Relaxed structures: ZnGeN2

Films of ZnGeN2 with (10-10) faces were cut to different thicknesses. Each has the bulk's composition, and bare surfaces. Indices refer to the conventional cell of the ordered crystal (R-3m). The in-plane lattice was held at the bulk's, and all atoms relaxed.

ZnGeN2 (R-3m), relaxed in PBE (VASP):
{"group": "R-3m", "cell": {"a": 2.991, "c": 15.281}, "sites": [["Ge", "3a", 0, 0, 0], ["N", "6c", 0, 0, 0.2606], ["Zn", "3b", 0, 0, 0.5]]}

The (10-10) surface of ZnGeN2 (R-3m), 3.5 Å film, relaxed in PBE (VASP):
16
Lattice="2.9909 0 0 0 15.2811 0 0 0 15.5902" pbc="T T F"
Zn 1.495 12.585 6.192
N 0 13.942 6.315
Ge 1.495 5.315 6.528
N 1.495 1.407 6.813
N 1.495 10.875 7.014
Zn 0 2.447 7.404
Ge 1.495 14.983 7.404
N 0 6.234 7.549
N 1.495 3.953 8.042
Zn 1.495 7.74 8.186
Ge 0 10.486 8.186
N 0 14.593 8.577
N 0 8.78 8.777
Ge 0 4.872 9.063
N 1.495 11.527 9.276
Zn 0 12.884 9.398

The (10-10) surface of ZnGeN2 (R-3m), 4.3 Å film, relaxed in PBE (VASP):
20
Lattice="2.9909 0 0 0 15.2811 0 0 0 16.4535" pbc="T T F"
Ge 1.495 5.149 5.64
N 0 4.03 6.316
Zn 0 2.106 6.379
N 1.495 0.929 6.559
Zn 1.495 12.938 6.838
N 1.495 11.116 7.28
N 1.495 6.019 7.43
N 0 14.148 7.371
Ge 1.495 0 8.227
Ge 0 4.751 8.176
Zn 1.495 7.641 8.227
Ge 0 10.53 8.277
N 1.495 9.262 9.024
N 0 1.133 9.082
N 1.495 4.165 9.173
Zn 1.495 2.344 9.615
N 1.495 14.352 9.895
N 0 11.251 10.137
Zn 0 13.175 10.074
Ge 1.495 10.132 10.814

The (10-10) surface of ZnGeN2 (R-3m), 5.2 Å film, relaxed in PBE (VASP):
24
Lattice="2.9909 0 0 0 15.2811 0 0 0 17.3169" pbc="T T F"
Ge 1.495 4.496 5.163
N 0 5.618 6.033
Zn 1.495 7.113 6.395
N 1.495 8.994 6.554
N 1.495 3.544 6.909
Zn 0 2.175 7.27
Ge 0 9.831 7.418
N 1.495 0.994 7.693
Ge 0 4.94 7.933
N 1.495 11.147 7.974
Zn 1.495 13.039 8.081
N 1.495 6.208 8.386
N 0 14.167 8.931
Zn 0 7.336 9.236
N 0 9.227 9.343
Ge 1.495 0.154 9.384
N 0 4.1 9.624
Ge 1.495 10.544 9.899
Zn 1.495 2.919 10.047
N 0 1.55 10.408
N 0 11.38 10.763
Zn 0 13.261 10.922
N 1.495 14.757 11.283
Ge 0 0.598 12.154
